Relaxed structures: LiF2H

One point defect at a time was put into strained LiF2H: H vacancy; F vacancy. The perfect cell has 32 atoms. Its lattice was held, and the atoms relaxed.

LiF2H (R-3m), under -2% of biaxial strain in the (0001) plane (on the ordered crystal's own axes), relaxed in PBE (VASP):
{"group": "R-3m", "cell": {"a": 2.97, "c": 13.329}, "sites": [["F", "6c", 0, 0, 0.4139], ["H", "3b", 0, 0, 0.5], ["Li", "3a", 0, 0, 0]]}

A neutral H vacancy in LiF2H (R-3m), under -2% of biaxial strain in the (0001) plane (on the ordered crystal's own axes), 32-atom cell, spin-polarized, relaxed in PBE (VASP):
{"group": "R-3m", "cell": {"a": 5.94, "c": 26.658}, "sites": [["F", "6c", 0, 0, 0.0385], ["F", "6c", 0, 0, 0.4569], ["F", "18h", 0.0002, 0.5001, 0.9569], ["F", "18h", 0.0035, 0.5018, 0.5432], ["H", "3b", 0, 0, 0.5], ["H", "9d", 0, 0.5, 0.5], ["H", "9e", 0, 0.5, 0], ["Li", "6c", 0, 0, 0.2503], ["Li", "18h", 0.004, 0.502, 0.2515]]}

A neutral F vacancy in LiF2H (R-3m), under -2% of biaxial strain in the (0001) plane (on the ordered crystal's own axes), 32-atom cell, spin-polarized, relaxed in PBE (VASP):
{"group": "R3m", "cell": {"a": 5.94, "c": 26.658}, "sites": [["F", "3a", 0, 0, 0.2083], ["F", "3a", 0, 0, 0.2947], ["F", "3a", 0, 0, 0.7042], ["F", "9b", 0.0045, 0.5023, 0.7061], ["F", "9b", 0.005, 0.5025, 0.7923], ["F", "9b", 0.1685, 0.3371, 0.6231], ["F", "9b", 0.1707, 0.3414, 0.5366], ["H", "3a", 0, 0, 0.2543], ["H", "3a", 0, 0, 0.7695], ["H", "9b", 0.0067, 0.5034, 0.7484], ["H", "9b", 0.1695, 0.3391, 0.5818], ["Li", "3a", 0, 0, 0.4974], ["Li", "3a", 0, 0, 0.9983], ["Li", "9b", 0.1732, 0.3463, 0.3363], ["Li", "9b", 0.176, 0.352, 0.8355]]}
